Relaxed structures from a DFT study of F on O's site in BeO (P63mc)

They can include metastable forms and reference structures, such as a clean host or a free molecule. Learned potentials proposed many of the starting structures, and made any amorphous part.

A periodic cell (Be52FO51, charge +1), relaxed in r2SCAN:
104
Lattice="6.7271 6.991 0 -2.6908 9.3213 0 4.0363 2.3303 8.741" pbc="T T T"
O 0.001 6.213 1.65
O 5.384 6.219 1.65
O 1.344 8.547 1.649
O 4.041 8.545 1.649
F 6.718 8.545 1.635
O -1.347 8.55 1.649
O -0.004 10.876 1.65
O 2.695 10.876 1.65
O 5.385 10.873 1.649
O 4.035 13.209 1.65
O 1.344 3.88 1.65
O 4.035 3.882 1.651
O 2.694 6.216 1.652
Be 2.699 3.111 2.194
Be 4.028 5.423 2.188
Be 1.353 5.454 2.187
Be 5.254 7.695 2.233
Be 0.011 7.754 2.187
Be 2.674 7.768 2.187
Be -1.202 10.015 2.24
Be 1.366 10.098 2.187
Be 4.03 10.104 2.192
Be 6.727 10.258 2.237
Be 2.692 12.43 2.188
Be 5.374 12.446 2.187
Be 4.036 14.751 2.193
O 2.691 3.106 3.839
O 1.347 5.436 3.833
O 4.038 5.437 3.837
O 0 7.768 3.833
O 2.693 7.768 3.833
O 5.384 7.769 3.825
O 8.073 7.768 3.826
O 1.346 10.099 3.833
O 4.038 10.097 3.835
O 6.728 10.098 3.825
O 2.691 12.429 3.838
O 5.383 12.427 3.833
O 4.037 14.759 3.836
Be 1.355 3.891 4.38
Be 4.039 3.884 4.371
Be 2.69 6.217 4.371
Be 5.384 6.204 4.379
Be 1.346 8.544 4.373
Be 6.727 8.545 4.378
Be 4.027 8.552 4.381
Be 0.011 10.879 4.38
Be 2.691 10.875 4.37
Be 5.37 10.882 4.381
Be 4.037 13.204 4.371
Be 6.728 13.206 4.373
Be 5.381 15.522 4.382
O 4.036 3.885 6.03
O 2.691 6.217 6.02
O 5.383 6.218 6.02
O 1.346 8.546 6.02
O 4.038 8.545 6.021
O 6.728 8.546 6.014
O 9.417 8.543 6.02
O 2.692 10.875 6.019
O 5.383 10.876 6.021
O 8.071 10.876 6.02
O 4.039 13.207 6.02
O 6.729 13.206 6.02
O 5.382 15.536 6.021
Be 2.681 3.101 6.536
Be 4.036 5.451 6.536
Be 2.703 12.423 6.535
Be 2.689 7.771 6.554
Be 5.382 7.771 6.556
Be 8.072 7.765 6.557
Be 1.347 10.096 6.553
Be 4.038 10.098 6.554
Be 6.725 10.099 6.556
Be 5.386 12.431 6.554
Be 8.072 12.432 6.553
Be 4.039 14.759 6.555
Be 6.729 14.758 6.556
O 4.036 5.436 8.207
O 6.726 5.436 8.208
O 2.691 7.767 8.206
O 5.382 7.767 8.207
O 8.073 7.768 8.207
O 4.036 10.099 8.205
O 6.729 10.097 8.206
O 9.419 10.099 8.206
O 2.689 12.429 8.207
O 5.381 12.428 8.207
O 8.075 12.428 8.206
O 6.728 14.758 8.206
O 8.073 17.091 8.207
Be 4.036 3.884 8.555
Be 5.389 6.22 8.731
Be 4.035 8.546 8.736
Be 6.727 8.545 8.738
Be 9.417 8.535 8.731
Be 2.692 10.865 8.73
Be 5.381 10.875 8.736
Be 8.064 10.88 8.73
Be 4.045 13.208 8.729
Be 6.727 13.207 8.736
Be 9.41 13.213 8.73
Be 5.384 15.534 8.737
Be 8.071 15.534 8.737

A periodic cell (Be52FO51, charge -1), relaxed in r2SCAN:
104
Lattice="6.7271 6.991 0 -2.6908 9.3213 0 4.0363 2.3303 8.741" pbc="T T T"
Be 1.336 3.892 0.01
Be 0.007 6.215 0.012
Be 2.699 6.219 0.004
Be 5.394 6.234 0.027
Be 1.363 8.545 0.014
Be 4.063 8.547 0.023
Be 0.006 10.864 0.011
Be 2.699 10.876 0.018
Be 1.346 13.21 0.016
Be 4.035 13.215 0.018
F 0.46 1.802 1.043
O -1.355 8.572 1.637
O 5.399 10.857 1.639
O 1.347 3.902 1.674
O 4.043 3.883 1.665
O -0.006 6.224 1.663
O 2.694 6.219 1.671
O 5.382 6.234 1.675
O 1.345 8.547 1.663
O 4.051 8.536 1.671
O 0.027 10.868 1.671
O 2.711 10.871 1.664
O 4.041 13.211 1.663
Be 2.682 3.102 2.192
Be 1.343 5.434 2.197
Be 4.04 5.444 2.195
Be -0.011 7.784 2.191
Be 2.696 7.773 2.195
Be 6.693 10.014 2.243
Be -1.432 10.113 2.236
Be 1.347 10.101 2.2
Be 4.069 10.075 2.203
Be 2.698 12.427 2.193
Be 5.392 12.417 2.191
Be 4.034 14.793 2.196
Be 5.39 7.782 2.363
O 1.345 5.447 3.847
O 4.021 5.416 3.85
O -0.008 7.763 3.845
O 2.66 7.777 3.847
Be 6.663 8.513 3.802
O 1.354 10.097 3.848
O 2.695 12.425 3.844
O 5.381 12.432 3.84
O 4.035 14.765 3.845
O 2.689 3.101 3.851
O 8.137 7.732 3.894
O 4.048 10.089 3.856
O 6.731 10.175 3.9
O 5.238 7.691 3.978
Be 1.341 3.888 4.391
Be 4.028 3.874 4.362
Be 2.677 6.226 4.362
Be 5.369 6.19 4.414
Be 1.328 8.547 4.38
Be 3.997 8.54 4.434
Be -0.002 10.868 4.394
Be 2.7 10.858 4.357
Be 5.389 10.876 4.404
Be 4.05 13.214 4.358
Be 6.727 13.206 4.376
Be 5.381 15.541 4.404
O 4.044 3.884 6.019
O 2.674 6.234 6
O 5.399 6.199 6.035
O 1.335 8.549 6.037
O 9.428 8.549 6.039
O 2.696 10.851 5.994
O 8.083 10.887 6.036
O 4.061 13.21 5.997
O 6.732 13.205 6.034
O 6.729 8.549 6.145
O 4.017 8.553 6.071
O 5.377 10.88 6.05
O 5.383 15.529 6.052
Be 2.674 3.098 6.535
Be 4.032 5.489 6.491
Be 2.74 12.399 6.472
Be 2.683 7.776 6.573
Be 5.415 7.784 6.555
Be 8.044 7.787 6.559
Be 1.343 10.102 6.561
Be 4.042 10.096 6.575
Be 6.734 10.066 6.559
Be 5.392 12.425 6.565
Be 8.075 12.428 6.564
Be 4.041 14.758 6.569
Be 6.722 14.761 6.569
O 4.022 5.519 8.08
O 2.769 12.377 8.062
O 6.724 5.43 8.221
O 2.679 7.781 8.222
O 5.382 7.772 8.24
O 8.095 7.769 8.243
O 4.049 10.095 8.223
O 6.747 10.115 8.242
O 9.444 10.109 8.182
O 5.399 12.431 8.216
O 8.079 12.435 8.217
O 6.731 14.759 8.22
O 8.079 17.095 8.214
Be 4.105 3.918 8.364
Be 2.703 10.883 8.724
Be 9.427 13.211 8.727

A periodic cell (Be52FO51, charge -3), relaxed in r2SCAN:
104
Lattice="6.7271 6.991 0 -2.6908 9.3213 0 4.0363 2.3303 8.741" pbc="T T T"
Be 0.42 1.829 0.023
Be -0.001 6.197 0.019
Be 1.312 8.569 0.016
Be 2.67 10.849 0.016
Be 1.345 13.184 0.022
Be 4.032 13.206 0.013
Be 1.336 3.751 0.101
Be -0.269 11.013 0.2
F 5.92 8.709 0.907
O 5.383 6.247 1.643
O -1.356 8.601 1.643
O 5.369 10.91 1.615
O 4.075 3.9 1.681
O 1.432 3.967 1.747
O -0.01 6.24 1.674
O 2.686 6.233 1.68
O 1.313 8.546 1.684
O 3.906 8.552 1.7
O 2.728 10.89 1.671
O 4.047 13.235 1.662
Be 0.344 2.656 1.843
O 0.163 10.895 1.768
Be 2.723 3.127 2.248
Be 1.339 5.455 2.221
Be 4.038 5.464 2.181
Be -0.028 7.798 2.196
Be 2.651 7.773 2.206
Be 5.359 7.817 2.162
Be 1.415 10.091 2.221
Be 4.086 10.108 2.179
Be -1.3 10.217 2.22
Be 2.716 12.437 2.193
Be 5.405 12.391 2.19
Be 4.041 14.81 2.179
Be 6.792 8.609 3.685
O 4.038 5.448 3.84
O 5.34 7.758 3.831
O 2.702 12.432 3.846
O 4.044 14.774 3.833
O 2.71 3.113 3.882
O 1.343 5.474 3.863
O 8.176 7.714 3.906
O 0 7.763 3.854
O 2.68 7.774 3.864
O 1.4 10.082 3.866
O 4.056 10.103 3.851
O 5.38 12.441 3.851
O 6.73 10.155 4.014
Be 1.315 3.887 4.389
Be 4.036 3.892 4.377
Be 2.679 6.229 4.372
Be 5.399 6.25 4.371
Be 1.347 8.541 4.392
Be 4.06 8.552 4.386
Be 0.024 10.858 4.392
Be 2.722 10.864 4.377
Be 5.415 10.863 4.4
Be 4.049 13.217 4.371
Be 6.72 13.204 4.392
Be 5.392 15.548 4.406
O 4.027 3.884 5.998
O 2.669 6.234 5.995
O 5.394 6.217 5.996
O 1.337 8.534 6.037
O 4.03 8.543 6.04
O 2.688 10.854 6.008
O 8.056 10.91 6.017
O 4.028 13.213 6.01
O 6.71 13.207 6.042
O 5.386 15.514 6.043
O 6.742 17.826 6
O 5.343 10.893 6.066
O 6.725 8.534 6.2
Be 4.025 5.461 6.494
Be 9.358 10.067 6.535
Be 2.677 12.415 6.514
Be 2.692 7.769 6.568
Be 5.416 7.772 6.595
Be 8.039 7.778 6.571
Be 1.333 10.095 6.56
Be 4.036 10.094 6.579
Be 6.714 10.067 6.556
Be 5.353 12.428 6.62
Be 8.064 12.417 6.568
Be 6.717 14.75 6.581
Be 4.035 14.762 6.57
O 3.999 5.553 8.046
O 9.133 9.896 8.022
O 2.674 12.347 8.092
O 6.767 5.453 8.191
O 2.669 7.785 8.206
O 4.004 10.087 8.224
O 6.646 10.105 8.245
O 5.378 12.426 8.237
O 8.055 12.418 8.202
O 6.735 14.745 8.227
O 8.052 17.073 8.207
O 8.047 7.692 8.251
O 5.354 7.753 8.259
Be 6.696 8.533 8.733
Be 9.361 8.538 8.7
Be 8.051 10.823 8.721
Be 2.661 10.88 8.731
Be 9.405 13.199 8.737

A periodic cell (Be52FO51, charge -2, atomic moments summing to 0.6 μB), relaxed in r2SCAN:
104
Lattice="6.7271 6.991 0 -2.6908 9.3213 0 4.0363 2.3303 8.741" pbc="T T T"
Be 1.335 3.88 0.027
Be 0.011 6.214 0.012
Be 5.373 6.212 0.01
Be 1.375 8.547 0.01
Be 4.072 8.538 0.034
Be 0.027 10.861 0.036
Be 2.718 10.872 0.026
Be 1.341 13.203 0.014
Be 4.039 13.228 0.03
F 0.572 1.772 1.067
O 5.283 6.164 1.605
O -1.295 8.53 1.583
O 0.145 10.912 1.627
O 5.401 10.899 1.633
O 1.347 3.902 1.682
O 4.041 3.882 1.656
O 0.004 6.225 1.659
O 2.672 6.211 1.658
O 1.371 8.543 1.652
O 4.045 8.525 1.653
O 2.754 10.871 1.662
O 4.039 13.232 1.659
Be 2.69 3.072 2.174
Be 1.337 5.428 2.194
Be 4.013 5.425 2.178
Be 0.006 7.795 2.173
Be 2.714 7.767 2.183
Be 1.365 10.113 2.179
Be 4.114 10.051 2.2
Be 2.712 12.438 2.179
Be 5.378 12.453 2.181
Be 4.003 14.955 2.213
Be 7.642 7.65 2.283
Be 6.646 10.017 2.279
Be 5.51 7.764 2.382
O 2.692 3.108 3.848
O 4.017 5.416 3.848
O 1.351 5.463 3.849
O -0.01 7.773 3.837
O 2.659 7.782 3.845
Be 6.632 8.547 3.824
O 1.362 10.099 3.841
O 2.696 12.428 3.84
O 5.379 12.445 3.838
O 8.124 7.758 3.891
O 4.052 10.098 3.86
O 6.747 10.222 3.937
O 4.027 14.76 3.873
O 5.227 7.7 4.003
Be 2.701 10.863 4.346
Be 1.359 3.905 4.399
Be 4.029 3.875 4.353
Be 2.685 6.233 4.359
Be 5.366 6.198 4.412
Be 3.996 8.547 4.424
Be 1.326 8.554 4.365
Be -0.007 10.873 4.36
Be 5.393 10.892 4.405
Be 4.048 13.221 4.351
Be 6.727 13.215 4.368
Be 5.37 15.56 4.39
O 4.05 3.883 6.014
O 2.682 6.237 6.005
O 5.394 6.198 6.045
O 1.334 8.548 6.027
O 9.431 8.55 6.028
O 2.699 10.853 5.986
O 5.378 10.889 6.049
O 8.097 10.893 6.049
O 4.067 13.208 5.995
O 6.736 13.211 6.028
O 5.385 15.529 6.044
O 4.009 8.555 6.068
O 6.722 8.551 6.138
Be 2.687 3.096 6.537
Be 4.036 5.478 6.504
Be 8.04 7.787 6.542
Be 2.745 12.4 6.472
Be 2.681 7.782 6.573
Be 5.409 7.784 6.551
Be 1.344 10.103 6.552
Be 4.048 10.096 6.567
Be 6.737 10.069 6.552
Be 5.397 12.431 6.569
Be 8.081 12.434 6.566
Be 4.041 14.756 6.568
Be 6.723 14.766 6.571
O 2.779 12.367 8.05
O 4.023 5.494 8.099
O 6.721 5.431 8.211
O 2.684 7.782 8.216
O 5.376 7.762 8.236
O 8.077 7.756 8.21
O 4.069 10.087 8.203
O 6.755 10.109 8.23
O 9.459 10.105 8.186
O 5.422 12.428 8.205
O 8.095 12.432 8.21
O 6.735 14.759 8.222
O 8.081 17.096 8.195
Be 4.124 3.895 8.407
Be 6.732 8.543 8.736
Be 2.724 10.873 8.711
Be 9.432 13.215 8.737

A periodic cell (Be52FO51, atomic moments summing to 0.5 μB), relaxed in r2SCAN:
104
Lattice="6.7271 6.991 0 -2.6908 9.3213 0 4.0363 2.3303 8.741" pbc="T T T"
Be 2.696 6.22 0.001
Be 5.387 6.232 0.019
Be 4.048 8.544 0.016
Be 2.709 10.876 0.007
Be 1.355 13.213 0.001
Be 4.037 13.217 0.007
F 0.433 1.757 1.321
O -1.343 8.561 1.637
O 5.397 10.882 1.64
O 1.356 3.913 1.659
O 4.044 3.884 1.651
O -0.002 6.223 1.651
O 2.686 6.215 1.656
O 5.358 6.223 1.67
O 1.34 8.543 1.65
O 3.997 8.528 1.662
O 0.063 10.869 1.652
O 2.72 10.874 1.657
O 4.038 13.224 1.655
Be 2.705 3.111 2.183
Be 1.346 5.448 2.188
Be 4.027 5.431 2.192
Be -0.001 7.768 2.183
Be 2.667 7.763 2.193
Be -1.251 10.062 2.206
Be 1.383 10.096 2.189
Be 4.067 10.074 2.195
Be 6.715 10.15 2.216
Be 2.702 12.429 2.186
Be 5.379 12.442 2.182
Be 4.023 14.792 2.193
Be 5.271 7.739 2.339
O 2.69 3.104 3.835
O 1.341 5.44 3.838
O 4.018 5.419 3.845
O -0.012 7.771 3.836
O 2.662 7.767 3.845
O 8.082 7.767 3.826
O 1.348 10.097 3.84
O 4.039 10.092 3.847
O 6.736 10.117 3.841
O 2.694 12.426 3.838
O 5.384 12.426 3.832
O 4.03 14.761 3.842
O 5.277 7.709 3.959
Be 6.676 8.524 4.293
Be 1.351 3.889 4.377
Be 4.033 3.874 4.365
Be 2.678 6.216 4.372
Be 5.362 6.179 4.408
Be 1.331 8.546 4.376
Be 3.99 8.545 4.418
Be 0.002 10.877 4.372
Be 2.695 10.868 4.365
Be 5.38 10.873 4.378
Be 4.044 13.206 4.361
Be 6.726 13.207 4.371
Be 5.373 15.536 4.376
O 4.042 3.882 6.019
O 2.686 6.223 6.017
O 5.389 6.199 6.039
O 6.727 8.545 6.003
O 9.418 8.549 6.02
O 1.337 8.551 6.027
O 2.693 10.868 6.01
O 5.383 10.877 6.024
O 8.079 10.877 6.024
O 4.054 13.207 6.007
O 6.732 13.208 6.022
O 5.383 15.538 6.024
O 4.019 8.55 6.054
Be 2.689 3.105 6.543
Be 4.034 5.457 6.528
Be 5.387 7.771 6.546
Be 6.731 10.09 6.546
Be 2.72 12.417 6.511
Be 2.679 7.773 6.567
Be 8.066 7.774 6.55
Be 1.343 10.103 6.556
Be 4.038 10.1 6.561
Be 5.394 12.428 6.554
Be 8.075 12.429 6.557
Be 4.043 14.755 6.56
Be 6.726 14.761 6.561
O 2.739 12.412 8.139
O 6.736 5.438 8.213
O 4.042 5.473 8.155
O 2.688 7.776 8.213
O 5.389 7.777 8.204
O 8.08 7.779 8.209
O 4.045 10.101 8.208
O 6.741 10.098 8.202
O 9.446 10.116 8.206
O 5.405 12.427 8.204
O 8.086 12.427 8.208
O 6.734 14.761 8.212
O 8.074 17.101 8.21
Be 4.094 3.908 8.52
Be 5.393 6.231 8.737
Be 4.042 8.549 8.739
Be 2.701 10.876 8.723
Be 5.395 10.874 8.739
Be 4.068 13.203 8.733
Be 9.423 13.213 8.73

A periodic cell (Be52FO51, atomic moments summing to 0.6 μB), relaxed in r2SCAN:
104
Lattice="6.7271 6.991 0 -2.6908 9.3213 0 4.0363 2.3303 8.741" pbc="T T T"
Be 1.351 3.853 0.008
Be -0.001 6.181 0.011
Be 2.686 6.175 0.003
Be -1.351 8.518 0.029
Be 1.339 8.509 0.008
Be 0.005 10.835 0.004
Be 2.705 10.833 0.015
Be 5.405 10.823 0.032
Be 1.34 13.156 0.013
Be 4.042 13.164 0.017
F 6.476 8.222 1.352
O 1.382 3.927 1.648
O 5.343 6.121 1.649
O 4.011 8.498 1.649
O 0.06 10.826 1.643
O -0.006 6.198 1.662
O 2.696 6.189 1.658
O 1.342 8.512 1.661
O -1.355 8.565 1.684
O 2.732 10.834 1.662
O 5.451 10.797 1.687
O 1.341 13.146 1.663
O 4.052 13.161 1.664
Be 2.66 3.048 2.202
Be 1.351 5.446 2.194
Be 4.015 5.362 2.194
Be 5.242 7.629 2.193
Be 2.671 7.734 2.19
Be -0.014 7.753 2.197
Be 1.385 10.061 2.192
Be 4.076 10.056 2.202
Be 2.698 12.388 2.196
Be 5.398 12.379 2.199
Be 4.041 14.726 2.192
Be 6.871 10.126 2.323
Be -1.273 10.162 2.283
O 1.359 5.416 3.847
O 4.036 5.402 3.848
O 0.008 7.731 3.849
O 2.697 7.737 3.843
O 5.393 7.732 3.809
O 1.361 10.059 3.844
O 2.701 12.393 3.849
O 5.386 12.408 3.849
O 4.044 14.725 3.842
O 2.699 3.077 3.861
O 8.115 7.699 3.9
O 4.05 10.061 3.852
O 6.721 10.145 3.935
Be 6.762 8.54 4.321
Be 4.044 3.846 4.374
Be 1.361 3.873 4.411
Be 2.695 6.188 4.381
Be 5.393 6.175 4.372
Be 1.35 8.508 4.386
Be 4.044 8.512 4.377
Be 0.021 10.838 4.392
Be 2.699 10.835 4.372
Be 5.369 10.87 4.41
Be 4.044 13.176 4.375
Be 6.738 13.175 4.384
Be 5.394 15.484 4.399
O 4.04 3.849 6.029
O 2.702 6.183 6.031
O 5.388 6.183 6.018
O 1.351 8.507 6.039
O 4.041 8.51 6.025
O 6.727 8.51 6.014
O 2.694 10.834 6.023
O 5.367 10.847 6.05
O 8.073 10.857 6.041
O 4.04 13.171 6.026
O 6.731 13.169 6.036
O 5.385 15.483 6.042
O 6.733 17.814 6.026
Be 2.67 3.052 6.518
Be 4.046 5.413 6.548
Be 2.706 12.383 6.534
Be 2.698 7.731 6.571
Be 5.389 7.738 6.556
Be 8.064 7.722 6.551
Be 1.35 10.059 6.566
Be 4.033 10.061 6.574
Be 6.72 10.06 6.553
Be 5.385 12.396 6.57
Be 8.081 12.404 6.571
Be 4.038 14.721 6.566
Be 6.733 14.719 6.575
O 9.368 10.029 8.134
O 4.044 5.382 8.204
O 6.722 5.392 8.214
O 2.696 7.72 8.225
O 5.378 7.735 8.206
O 8.058 7.714 8.207
O 4.024 10.065 8.223
O 6.713 10.059 8.208
O 2.694 12.385 8.183
O 5.39 12.394 8.215
O 8.089 12.387 8.223
O 6.733 14.716 8.225
O 8.074 17.051 8.22
Be 4.001 3.804 8.532
Be 9.399 8.484 8.727
Be 8.054 10.828 8.727

A periodic cell (Be52FO51, charge -1), relaxed in r2SCAN:
104
Lattice="6.7271 6.991 0 -2.6908 9.3213 0 4.0363 2.3303 8.741" pbc="T T T"
Be 0 6.218 0.016
Be 1.346 8.547 0.02
Be 4.038 8.53 0.002
Be -1.352 8.57 0.02
Be -0.024 10.871 0.018
Be 2.697 10.87 0.02
Be 5.396 10.875 0.006
Be 1.34 13.201 0.02
Be 4.038 13.212 0.022
F 6.442 8.662 1.015
O 1.33 3.862 1.653
O 4.034 3.875 1.671
O -0.005 6.219 1.666
O 2.693 6.212 1.665
O 5.397 6.236 1.653
O 1.345 8.547 1.67
O 4.052 8.539 1.665
O -1.346 8.579 1.67
O -0.018 10.862 1.668
O 2.7 10.872 1.665
O 5.405 10.862 1.665
O 4.041 13.212 1.667
Be 2.664 3.085 2.2
Be 1.342 5.427 2.185
Be 4.046 5.447 2.185
Be -0.006 7.778 2.203
Be 2.707 7.773 2.193
Be 5.467 7.793 2.245
Be 1.343 10.098 2.198
Be 4.064 10.085 2.199
Be 2.696 12.428 2.195
Be 5.389 12.413 2.201
Be 4.047 14.792 2.201
Be 6.765 10.014 2.278
Be -1.366 10.124 2.362
O 1.356 5.443 3.834
O 4.04 5.429 3.841
O 2.688 7.774 3.845
Be 6.778 8.529 3.805
O 1.377 10.092 3.844
O 2.697 12.427 3.847
O 2.692 3.097 3.856
O 0.014 7.744 3.856
O 5.31 7.733 3.903
O 4.049 10.097 3.854
O 6.722 10.196 3.923
O 5.379 12.436 3.852
O 4.047 14.762 3.851
O 8.204 7.683 3.98
Be 1.34 3.895 4.394
Be 4.035 3.882 4.358
Be 2.69 6.224 4.355
Be 5.394 6.224 4.388
Be 1.349 8.539 4.382
Be 4.04 8.543 4.408
Be 0.038 10.855 4.415
Be 2.709 10.863 4.369
Be 5.383 10.882 4.416
Be 4.046 13.214 4.368
Be 6.736 13.194 4.38
Be 5.405 15.505 4.436
O 4.038 3.888 6.017
O 2.68 6.233 5.998
O 5.405 6.216 6.018
O 1.344 8.542 6.039
O 9.442 8.527 6.035
O 2.696 10.865 6.016
O 8.067 10.897 6.02
O 4.046 13.206 6.015
O 6.73 13.199 6.039
O 4.027 8.551 6.056
O 5.365 10.886 6.061
O 5.388 15.502 6.073
O 6.739 8.549 6.151
Be 2.643 3.078 6.484
Be 4.042 5.495 6.481
Be 2.721 12.411 6.508
Be 2.692 7.774 6.572
Be 5.421 7.792 6.551
Be 8.048 7.772 6.553
Be 1.351 10.094 6.572
Be 4.038 10.096 6.582
Be 6.724 10.069 6.554
Be 5.384 12.428 6.578
Be 8.078 12.429 6.564
Be 4.037 14.755 6.575
Be 6.731 14.752 6.585
O 4.034 5.512 8.076
O 9.343 10.048 8.07
O 2.697 12.424 8.134
O 6.716 5.429 8.226
O 8.079 7.747 8.239
O 2.684 7.776 8.225
O 5.373 7.77 8.237
O 4.028 10.107 8.232
O 6.716 10.114 8.239
O 5.377 12.436 8.229
O 8.082 12.426 8.218
O 6.732 14.753 8.234
O 8.077 17.095 8.223
Be 3.985 3.903 8.31
Be 5.364 6.217 8.736
Be 6.727 8.545 8.738
Be 9.407 8.549 8.733

A periodic cell (Be52FO51, charge -2, atomic moments summing to 0.6 μB), relaxed in r2SCAN:
104
Lattice="6.7271 6.991 0 -2.6908 9.3213 0 4.0363 2.3303 8.741" pbc="T T T"
Be 1.366 3.844 0.002
Be 0.035 6.18 0.015
Be 5.406 6.247 0.005
Be 1.364 8.531 0.003
Be 4.015 8.557 0.033
Be 2.731 10.887 0.012
Be 1.364 13.207 0.004
Be 4.064 13.236 0.004
Be -0.446 1.794 0.129
Be 5.39 10.864 0.051
F 0.376 0.808 0.861
O 1.319 3.826 1.649
O 0.014 10.854 1.625
O 4.034 3.886 1.655
O 0.03 6.179 1.669
O 2.689 6.193 1.663
O 5.39 6.253 1.657
O -1.254 8.426 1.693
O 1.346 8.53 1.664
O 3.946 8.555 1.685
O 2.688 10.89 1.66
O 5.325 10.974 1.689
O 4.029 13.234 1.653
Be 2.669 3.073 2.174
Be 1.349 5.384 2.188
Be 4.06 5.46 2.182
Be 0.038 7.723 2.213
Be 2.675 7.75 2.205
Be 5.429 7.944 2.194
Be 6.61 10.023 2.213
Be -1.343 10.056 2.157
Be 1.345 10.088 2.175
Be 4.043 10.105 2.198
Be 2.694 12.44 2.18
Be 5.381 12.465 2.208
Be 4.056 14.794 2.179
Be 6.734 8.572 3.747
O 2.699 3.094 3.832
O 1.37 5.431 3.842
O 4.047 5.428 3.839
O 1.36 10.088 3.826
O 2.709 12.431 3.825
O 5.395 12.456 3.848
O 4.047 14.778 3.829
O 0.03 7.748 3.872
O 5.323 7.744 3.881
O 8.149 7.724 3.852
O 2.686 7.761 3.858
O 4.048 10.1 3.85
O 6.725 10.198 3.9
Be 2.701 10.862 4.349
Be 4.062 13.234 4.35
Be 1.35 3.882 4.386
Be 4.048 3.876 4.36
Be 2.706 6.21 4.373
Be 5.396 6.229 4.374
Be 1.357 8.541 4.385
Be 4.047 8.541 4.396
Be 0.009 10.862 4.377
Be 5.387 10.891 4.401
Be 6.751 13.199 4.385
Be 5.399 15.538 4.384
O 4.066 3.871 6
O 2.711 6.208 6.018
O 5.409 6.203 6.019
O 1.366 8.541 6.034
O 4.048 8.535 6.04
O 9.446 8.54 6.016
O 2.71 10.833 5.96
O 5.381 10.881 6.044
O 8.086 10.887 6.019
O 4.102 13.237 5.954
O 6.759 13.208 6.028
O 5.413 15.534 6.035
O 6.748 8.543 6.141
Be 2.701 3.104 6.529
Be 4.073 5.422 6.535
Be 5.434 7.775 6.55
Be 2.779 12.4 6.493
Be 4.064 14.757 6.543
Be 2.717 7.76 6.573
Be 8.066 7.788 6.553
Be 1.372 10.109 6.553
Be 4.05 10.088 6.579
Be 6.74 10.062 6.555
Be 5.405 12.427 6.566
Be 8.093 12.425 6.563
Be 6.749 14.763 6.567
O 3.076 12.267 7.958
O 9.318 10.088 8.124
O 6.765 5.424 8.195
O 4.062 5.469 8.152
O 5.405 7.728 8.231
O 2.704 7.765 8.22
O 8.105 7.754 8.232
O 4.092 10.023 8.218
O 6.728 10.099 8.232
O 5.495 12.428 8.212
O 8.087 12.448 8.203
O 6.758 14.772 8.217
O 8.106 17.115 8.2
Be 6.745 8.535 8.733
Be 2.759 10.918 8.717
Be 4.093 13.161 8.681
